TlInS (Cmcm)

This crystal was modelled from KInS (Cmcm) by replacing K by Tl.

How was it computed?
We optimised the atoms and lattice with plane-wave r2SCAN, keeping the symmetry. For comparison we relaxed it with the hybrid HSE06, PBEsol and the machine-learned potential PET-MAD-S 1.6.

Computing times, on virtual CPUs of a shared Intel Xeon server
Method | k-points | One run
r2SCAN | 10×7×10 | 2.4 min on 2 CPUs
PBEsol | 10×7×10 | 2.8 min on 1 CPU
r2SCAN+SOC | 10×7×10 | 5.7 min on 2 CPUs
HSE06 | 10×7×10 | 2.1 min on 12 CPUs
HISS | 10×7×10 | 1.8 min on 12 CPUs
PET-MAD-S 1.6 | n/a | under 1 s on 1 CPU
One run is the wall time to compute the 6-atom cell from scratch, at fixed geometry with those k-points, plus any analysis of its bands, orbitals and charges, which differs between methods.

The formation energy's elemental references include the S8 molecule. HSE06 tends to make a metal's bands too wide and its moments too large, so a GGA is often nearer to measurement. The density of states is a broadened average over interpolated bands, and can be 20% or more from the value at the Fermi level itself.

What does the calculation predict?
Formation energy (eV/atom): r2SCAN gives −0.453, HSE06 gives −0.369, PBEsol gives −0.324, PET-MAD-S 1.6 gives −0.451
Volume per atom (Å³): r2SCAN gives 28.49, HSE06 gives 29.05, PBEsol gives 26.74, PET-MAD-S 1.6 gives 27.70
Bulk modulus (GPa): PET-MAD-S 1.6 gives 29
Density of states at E_F (states/eV per atom): r2SCAN gives 0.15, HSE06 gives 0.10, PBEsol gives 0.20
Highest phonon at Γ (cm⁻¹): r2SCAN gives 222, PBEsol gives 206, PET-MAD-S 1.6 gives 205

It has no band gap in r2SCAN, and the states at the Fermi level are mainly In p and S p. It has none in HSE06 or HISS either.

What is known of its stability?
At 0 K, r2SCAN finds no imaginary vibration at the zone centre.

Where are the atoms?
Orthorhombic, Cmcm (No. 63), with a = 3.963 Å, b = 13.909 Å, c = 6.203 Å
S 4c (0, 0.1531, 1/4)
Tl 4c (0, 0.1725, 3/4)
In 4c (0, 0.5325, 1/4)